Relaxed structures: ZrTi3B2

The Ti and Zr atoms of ZrTi3B2 were arranged in different patterns on the sites that they share. All patterns used one cell of 12 atoms with 8 of these sites, and the atoms and the lattice relaxed.

ZrTi3B2 (P-1), relaxed in PBEsol:
{"group": "P-1", "cell": {"a": 5.474, "b": 5.475, "c": 6.174, "alpha": 73.74, "beta": 89.84, "gamma": 67.89}, "sites": [["B", "2i", 0.0824, 0.8126, 0.5312], ["B", "2i", 0.4226, 0.6839, 0.4692], ["Ti", "2i", 0.1565, 0.5016, 0.3234], ["Ti", "2i", 0.3365, 0.0055, 0.6753], ["Ti", "2i", 0.3649, 0.4481, 0.8321], ["Zr", "2i", 0.1477, 0.075, 0.1455]]}

ZrTi3B2 (P1), P1 order with 46% unlike pairs, relaxed in PBEsol:
12
Lattice="-0.8535 3.0715 4.5301 0.8309 3.075 -4.5368 -5.8715 -1.5155 0.006" pbc="T T T"
Ti -4.343 1.548 -3.166
B -2.59 3.084 -2.816
B -2.397 1.553 -1.857
Ti -0.709 3.076 -1.388
Ti -3.819 0.007 -0.74
Zr -3.925 3.083 -0.742
Ti -1.949 1.542 0.725
Ti -1.95 4.627 0.706
Ti -5.157 1.529 1.279
B -3.455 3.079 1.768
B -3.233 1.543 2.683
Zr -1.44 3.115 3.186

ZrTi3B2 (P1), P1 order with 41% unlike pairs, relaxed in r2SCAN:
12
Lattice="-0.8626 3.093 4.5911 0.8618 3.0919 -4.5905 -5.9212 -1.5455 0.0219" pbc="T T T"
Ti -4.332 1.572 -3.197
B -2.629 3.103 -2.771
B -2.435 1.562 -1.814
Ti -0.674 3.089 -1.395
Ti -3.88 0.009 -0.774
Ti -3.89 3.083 -0.754
Ti -2.006 1.546 0.723
Zr -1.915 4.639 0.718
Ti -5.162 1.519 1.284
B -3.506 3.081 1.799
B -3.287 1.535 2.728
Zr -1.415 3.099 3.226

ZrTi3B2 (P1), P1 order with 41% unlike pairs, relaxed in PBEsol:
12
Lattice="-0.8429 3.0741 4.5307 0.842 3.0735 -4.5305 -5.8709 -1.5361 0.0057" pbc="T T T"
Ti -4.308 1.561 -3.164
B -2.613 3.083 -2.752
B -2.423 1.552 -1.791
Ti -0.673 3.07 -1.386
Ti -3.851 0.003 -0.763
Ti -3.861 3.071 -0.747
Ti -1.983 1.537 0.7
Zr -1.886 4.61 0.698
Ti -5.118 1.511 1.258
B -3.47 3.064 1.764
B -3.257 1.527 2.686
Zr -1.393 3.08 3.176
